Relaxed structures: LaScPd6

One point defect at a time was put into LaScPd6: Sc vacancy; La vacancy. The perfect cell has 32 atoms. Its lattice was held, and the atoms relaxed.

A neutral Sc vacancy in LaScPd6 (P4/mmm), 32-atom cell, relaxed in r2SCAN:
{"group": "I4/mmm", "cell": {"a": 8.206, "c": 16.257}, "sites": [["La", "4d", 0, 0.5, 0.25], ["La", "4e", 0, 0, 0.2449], ["Pd", "8f", 0.25, 0.25, 0.25], ["Pd", "8h", 0.2457, 0.2457, 0.5], ["Pd", "16n", 0, 0.2476, 0.1124], ["Pd", "16n", 0, 0.249, 0.3813], ["Sc", "2b", 0, 0, 0.5], ["Sc", "4c", 0, 0.5, 0]]}

A neutral Sc vacancy in LaScPd6 (P4/mmm), 32-atom cell, relaxed in PBEsol:
{"group": "I4/mmm", "cell": {"a": 8.125, "c": 16.093}, "sites": [["La", "4d", 0, 0.5, 0.25], ["La", "4e", 0, 0, 0.2458], ["Pd", "8f", 0.25, 0.25, 0.25], ["Pd", "8h", 0.2471, 0.2471, 0.5], ["Pd", "16n", 0, 0.2469, 0.1133], ["Pd", "16n", 0, 0.2494, 0.3812], ["Sc", "2b", 0, 0, 0.5], ["Sc", "4c", 0, 0.5, 0]]}

A neutral Sc vacancy in LaScPd6 (P4/mmm), 32-atom cell, relaxed in r2SCAN+SOC:
{"group": "I4/mmm", "cell": {"a": 8.206, "c": 16.254}, "sites": [["La", "4d", 0, 0.5, 0.25], ["La", "4e", 0, 0, 0.245], ["Pd", "8f", 0.25, 0.25, 0.25], ["Pd", "8h", 0.2459, 0.2459, 0.5], ["Pd", "16n", 0, 0.2475, 0.1124], ["Pd", "16n", 0, 0.249, 0.3814], ["Sc", "2b", 0, 0, 0.5], ["Sc", "4c", 0, 0.5, 0]]}

A neutral La vacancy in LaScPd6 (P4/mmm), 32-atom cell, relaxed in r2SCAN:
{"group": "I4/mmm", "cell": {"a": 8.206, "c": 16.257}, "sites": [["La", "2b", 0, 0, 0.5], ["La", "4c", 0, 0.5, 0], ["Pd", "8f", 0.25, 0.25, 0.25], ["Pd", "8h", 0.2344, 0.2344, 0], ["Pd", "16n", 0, 0.2442, 0.1312], ["Pd", "16n", 0, 0.249, 0.3667], ["Sc", "4d", 0, 0.5, 0.25], ["Sc", "4e", 0, 0, 0.2474]]}

A neutral La vacancy in LaScPd6 (P4/mmm), 32-atom cell, relaxed in PBEsol:
{"group": "I4/mmm", "cell": {"a": 8.125, "c": 16.093}, "sites": [["La", "2b", 0, 0, 0.5], ["La", "4c", 0, 0.5, 0], ["Pd", "8f", 0.25, 0.25, 0.25], ["Pd", "8h", 0.2352, 0.2352, 0], ["Pd", "16n", 0, 0.2438, 0.1306], ["Pd", "16n", 0, 0.2494, 0.3677], ["Sc", "4d", 0, 0.5, 0.25], ["Sc", "4e", 0, 0, 0.2482]]}

A neutral La vacancy in LaScPd6 (P4/mmm), 32-atom cell, relaxed in r2SCAN+SOC:
{"group": "I4/mmm", "cell": {"a": 8.206, "c": 16.254}, "sites": [["La", "2b", 0, 0, 0.5], ["La", "4c", 0, 0.5, 0], ["Pd", "8f", 0.25, 0.25, 0.25], ["Pd", "8h", 0.2344, 0.2344, 0], ["Pd", "16n", 0, 0.2442, 0.1312], ["Pd", "16n", 0, 0.249, 0.3667], ["Sc", "4d", 0, 0.5, 0.25], ["Sc", "4e", 0, 0, 0.2475]]}
